Relaxed structures: V5MnRu6

Films of V5MnRu6 with (010) faces were cut to different thicknesses. Each has the bulk's composition, and bare surfaces. Indices refer to the conventional cell of the ordered crystal (Cmmm). On the cubic axes of the simpler crystal in which V and Mn aren't told apart, (010) is of the type {110}. The in-plane lattice was held at the bulk's, and all atoms relaxed.

The (010) surface of V5MnRu6 (Cmmm), 6.3 Å film, spin-polarized, not the ground state, relaxed in PBEsol:
12
Lattice="5.9444 0 0 0 4.2048 0 0 0 17.2726" pbc="T T F"
V 0 0 6.455
V 2.972 0 6.602
Ru 1.451 2.102 6.648
Ru 4.493 2.102 6.648
Ru 1.434 0 8.636
Ru 4.51 0 8.636
V 0 2.102 8.636
Mn 2.972 2.102 8.636
Ru 1.451 2.102 10.625
Ru 4.493 2.102 10.625
V 2.972 0 10.671
V 0 0 10.817

The (010) surface of V5MnRu6 (Cmmm), 12.6 Å film, spin-polarized, not the ground state, relaxed in PBEsol:
24
Lattice="5.9444 0 0 0 4.2048 0 0 0 23.5628" pbc="T T F"
V 0 0 6.436
V 2.972 0 6.593
Ru 1.437 2.102 6.642
Ru 4.508 2.102 6.642
Ru 1.445 0 8.642
Ru 4.499 0 8.642
V 0 2.102 8.575
Mn 2.972 2.102 8.602
V 0 0 10.734
V 2.972 0 10.666
Ru 1.494 2.102 10.777
Ru 4.45 2.102 10.777
Ru 1.494 0 12.786
Ru 4.45 0 12.786
V 0 2.102 12.829
V 2.972 2.102 12.897
Ru 1.445 2.102 14.92
Ru 4.499 2.102 14.92
V 0 0 14.988
Mn 2.972 0 14.961
Ru 1.437 0 16.921
Ru 4.508 0 16.921
V 2.972 2.102 16.97
V 0 2.102 17.127

The (010) surface of V5MnRu6 (Cmmm), 18.9 Å film, spin-polarized, not the ground state, relaxed in PBEsol:
36
Lattice="5.9444 0 0 0 4.2048 0 0 0 29.853" pbc="T T F"
V 0 0 6.436
V 2.972 0 6.597
Ru 1.437 2.102 6.641
Ru 4.508 2.102 6.641
Ru 1.446 0 8.648
Ru 4.499 0 8.648
V 0 2.102 8.569
Mn 2.972 2.102 8.601
V 2.972 0 10.648
V 0 0 10.742
Ru 1.491 2.102 10.78
Ru 4.453 2.102 10.78
Ru 1.493 0 12.792
Ru 4.451 0 12.792
V 0 2.102 12.848
V 2.972 2.102 12.886
V 0 0 14.927
Mn 2.972 0 14.927
Ru 1.473 2.102 14.927
Ru 4.472 2.102 14.927
V 0 2.102 17.005
V 2.972 2.102 16.967
Ru 1.493 0 17.061
Ru 4.451 0 17.061
V 0 0 19.111
Ru 1.491 2.102 19.074
Ru 4.453 2.102 19.074
V 2.972 0 19.205
Ru 1.446 0 21.205
Ru 4.499 0 21.205
V 0 2.102 21.284
Mn 2.972 2.102 21.252
Ru 1.437 2.102 23.212
Ru 4.508 2.102 23.212
V 2.972 0 23.256
V 0 0 23.417
